Crystal record: Cu2HN (R3m)

This crystal was built from Li2HN (R3m) by replacing Li by Cu.

How was it computed?
Structure relaxed by r2SCAN in our DFT code. Relaxed separately: PBE (VASP) and the machine-learned potential PET-MAD-S 1.6.

Computing times, on virtual CPUs of a shared Intel Xeon (Granite Rapids) server
Method | k-points | One run
r2SCAN (our DFT code) | 14×14×14 | 2.5 min on 1 CPU
r2SCAN (VASP) | 14×14×14 | not given
PBE (VASP) | 14×14×14 | not given
r2SCAN+rVV10 (VASP) | 14×14×14 | not given
HSE03 (our DFT code) | 8×8×8 | 1.9 min on 2 CPUs
PET-MAD-S 1.6 | n/a | under 1 s on 1 CPU
One run is the wall time to compute the 4-atom cell from scratch, at fixed geometry with those k-points, plus any analysis of its bands, orbitals and charges, which differs between methods.

A machine-learned potential finds that this structure, once disturbed, distorts and gains at least 376 meV per atom. The density of states is a broadened average over interpolated bands, and can be 20% or more from the value at the Fermi level itself. The Fermi velocity is from interpolated bands, which at times puts it 10 to 20% too low.

What does the calculation predict?
Property | r2SCAN | PBE | PET-MAD-S 1.6
Formation energy (eV/atom) | 0.561 | 0.564 | 0.550
Volume per atom (Å³) | 9.60 | 10.03 | 9.46
Density of states at E_F (states/eV per atom) | 0.13 | 0.18 | n/a
Highest phonon at Γ (cm⁻¹) | n/a | 2853 | 2979
Mean Fermi velocity (10⁵ m/s) | n/a | 2.0 | n/a

It has no band gap in r2SCAN, and the states at the Fermi level are mainly N p and Cu d.

What is known of its stability?
At 0 K, PBE finds it unstable, with imaginary vibration at the zone centre (down to 518i cm⁻¹). In r2SCAN it is unstable against its elements.

Where are the atoms?
The crystal is trigonal (R3m). Its primitive cell in POSCAR format:
Cu2HN
1.0
1.7989 1.0386 3.4246
-1.7989 1.0386 3.4246
0 -2.0772 3.4246
H Cu N
1 2 1
Direct
0.9355 0.9355 0.9355
0.713 0.713 0.713
0.2214 0.2214 0.2214
0.0371 0.0371 0.0371